Relaxed structures: AuIn2

In AuIn2, one Au atom in 8 was replaced by Pd, Ag or Pt. All runs used one cell of 24 atoms, in which the atoms and the lattice relaxed.

AuIn2 (Fm-3m), relaxed in PBE:
{"group": "Fm-3m", "cell": {"a": 6.684}, "sites": [["Au", "4a", 0, 0, 0], ["In", "8c", 0.25, 0.25, 0.25]]}

Pd substituting for Au in AuIn2 (Fm-3m), 1 in 8, relaxed in PBE:
{"group": "Fm-3m", "cell": {"a": 13.329}, "sites": [["Au", "4b", 0, 0, 0.5], ["Au", "24d", 0, 0.25, 0.25], ["In", "32f", 0.1221, 0.1221, 0.1221], ["In", "32f", 0.1255, 0.1255, 0.3745], ["Pd", "4a", 0, 0, 0]]}

Ag substituting for Au in AuIn2 (Fm-3m), 1 in 8, relaxed in PBE:
{"group": "Fm-3m", "cell": {"a": 13.375}, "sites": [["Ag", "4a", 0, 0, 0], ["Au", "4b", 0, 0, 0.5], ["Au", "24d", 0, 0.25, 0.25], ["In", "32f", 0.1249, 0.1249, 0.3751], ["In", "32f", 0.1253, 0.1253, 0.1253]]}

Pt substituting for Au in AuIn2 (Fm-3m), 1 in 8, relaxed in PBE:
{"group": "Fm-3m", "cell": {"a": 13.321}, "sites": [["Au", "4b", 0, 0, 0.5], ["Au", "24d", 0, 0.25, 0.25], ["In", "32f", 0.1222, 0.1222, 0.1222], ["In", "32f", 0.1257, 0.1257, 0.3743], ["Pt", "4a", 0, 0, 0]]}
